Relaxed structures: SiO2

Shear strain was applied to SiO2 between [001] and [100]. The strain is the decrease of the right angle between them, in hundredths of a radian. Only the atoms relaxed in the strained cells.

SiO2 (P41212), relaxed in mBEEF (VASP):
{"group": "P4_12_12", "cell": {"a": 5.031, "c": 7.008}, "sites": [["O", "8b", 0.0933, 0.7588, 0.4234], ["Si", "4a", 0.2051, 0.2051, 0]]}

SiO2 (P41212), +2.25% shear strain between [001] and [100], relaxed in HSE06 (VASP):
{"group": "P2_1", "cell": {"a": 5.075, "b": 5.075, "c": 7.095, "beta": 91.29}, "sites": [["O", "2a", 0.0075, 0.5831, 0.4578], ["O", "2a", 0.1659, 0.7464, 0.7953], ["O", "2a", 0.3347, 0.2568, 0.2936], ["O", "2a", 0.4894, 0.4137, 0.9543], ["Si", "2a", 0.0426, 0.2904, 0.3751], ["Si", "2a", 0.4621, 0.7096, 0.8749]]}

SiO2 (P41212), +2.25% shear strain between [001] and [100], relaxed in PBEsol (Quantum ESPRESSO):
{"group": "P2_1", "cell": {"a": 5.025, "b": 5.024, "c": 7.005, "beta": 91.29}, "sites": [["O", "2a", 0.0096, 0.5995, 0.4491], ["O", "2a", 0.1498, 0.7424, 0.8036], ["O", "2a", 0.351, 0.2605, 0.3019], ["O", "2a", 0.487, 0.3977, 0.9459], ["Si", "2a", 0.0499, 0.2977, 0.3752], ["Si", "2a", 0.4546, 0.7022, 0.8748]]}

SiO2 (P41212), +2.25% shear strain between [001] and [100], relaxed in r2SCAN (VASP):
{"group": "P2_1", "cell": {"a": 4.991, "b": 4.99, "c": 6.932, "beta": 91.29}, "sites": [["O", "2a", 0.011, 0.6062, 0.4464], ["O", "2a", 0.1433, 0.7412, 0.8063], ["O", "2a", 0.3577, 0.2615, 0.3047], ["O", "2a", 0.4854, 0.3911, 0.9432], ["Si", "2a", 0.0539, 0.3019, 0.3753], ["Si", "2a", 0.4506, 0.6982, 0.8748]]}

SiO2 (P41212), +2.25% shear strain between [001] and [100], relaxed in mBEEF (VASP):
{"group": "P2_1", "cell": {"a": 5.031, "b": 5.031, "c": 7.009, "beta": 91.29}, "sites": [["O", "2a", 0.0106, 0.5922, 0.4537], ["O", "2a", 0.1577, 0.7464, 0.7996], ["O", "2a", 0.343, 0.2566, 0.2979], ["O", "2a", 0.486, 0.4048, 0.9503], ["Si", "2a", 0.0469, 0.295, 0.3752], ["Si", "2a", 0.4577, 0.7049, 0.8748]]}

SiO2 (P41212), +4.5% shear strain between [001] and [100], relaxed in PBEsol (VASP):
{"group": "P2_1", "cell": {"a": 5.046, "b": 5.045, "c": 7.036, "beta": 92.58}, "sites": [["O", "2a", 0.0255, 0.5947, 0.4571], ["O", "2a", 0.1568, 0.7651, 0.806], ["O", "2a", 0.3454, 0.2456, 0.3002], ["O", "2a", 0.468, 0.3958, 0.9457], ["Si", "2a", 0.0492, 0.2966, 0.3746], ["Si", "2a", 0.4595, 0.7022, 0.8754]]}

SiO2 (P41212), +4.5% shear strain between [001] and [100], relaxed in mBEEF (VASP):
{"group": "P2_1", "cell": {"a": 5.032, "b": 5.031, "c": 7.01, "beta": 92.58}, "sites": [["O", "2a", 0.0301, 0.5868, 0.4629], ["O", "2a", 0.1648, 0.7731, 0.8024], ["O", "2a", 0.3375, 0.2392, 0.2964], ["O", "2a", 0.4639, 0.4023, 0.9497], ["Si", "2a", 0.0461, 0.2939, 0.3744], ["Si", "2a", 0.4625, 0.7047, 0.8756]]}
